Relaxed structures: Bi2Sb2Se3Te3

Sheets with different numbers of (100) layers were taken from layered Bi2Sb2Se3Te3, stacked as in the bulk. Indices refer to the conventional cell of the ordered crystal (Cm). Each sheet stands free in vacuum, and its atoms and in-plane lattice relaxed.

Bi2Sb2Se3Te3 (Cm), relaxed in PBE+D3(BJ) (VASP):
{"group": "Cm", "cell": {"a": 19.623, "b": 4.204, "c": 7.283, "beta": 97.17}, "sites": [["Bi", "2a", 0.0923, 0, 0.6879], ["Bi", "2a", 0.3983, 0, 0.7926], ["Sb", "2a", 0.1039, 0.5, 0.2041], ["Sb", "2a", 0.3969, 0.5, 0.3078], ["Se", "2a", 0.3163, 0.5, 0.5961], ["Se", "2a", 0.3227, 0, 0.1182], ["Se", "2a", 0.4931, 0, 0.4957], ["Te", "2a", 0.1863, 0.5, 0.8962], ["Te", "2a", 0.1923, 0, 0.3938], ["Te", "2a", 0.4979, 0.5, 0.0076]]}

A sheet of Bi2Sb2Se3Te3 (Cm), 1 layer, relaxed in PBE+D3(BJ) (VASP):
10
Lattice="7.2317 0 0 0 4.1753 0 0 0 20.3207" pbc="T T F"
Te 4.853 0 6.446
Te 1.213 2.088 6.613
Sb 6.01 2.088 8.196
Bi 2.486 0 8.465
Te 7.171 0 10.253
Se 3.63 2.088 10.355
Sb 4.742 0 12.29
Bi 1.251 2.088 12.259
Se 5.93 2.088 13.721
Se 2.489 0 13.84

A sheet of Bi2Sb2Se3Te3 (Cm), 2 layers, relaxed in PBE+D3(BJ) (VASP):
20
Lattice="7.2501 0 0 0 4.1881 0 0 0 30.0568" pbc="T T F"
Te 4.873 0 6.407
Te 1.223 2.094 6.572
Sb 6.029 2.094 8.151
Bi 2.501 0 8.412
Te 7.193 0 10.2
Se 3.659 2.094 10.303
Sb 4.773 0 12.223
Bi 1.262 2.094 12.185
Se 5.973 2.094 13.666
Se 2.485 0 13.779
Te 3.638 2.094 16.27
Te 7.236 0 16.389
Sb 4.804 0 18.007
Bi 1.261 2.094 18.25
Se 2.405 0 20.135
Te 5.964 2.094 20.05
Bi 0.027 0 22.05
Sb 3.528 2.094 22.069
Se 4.708 0 23.496
Se 1.27 2.094 23.618
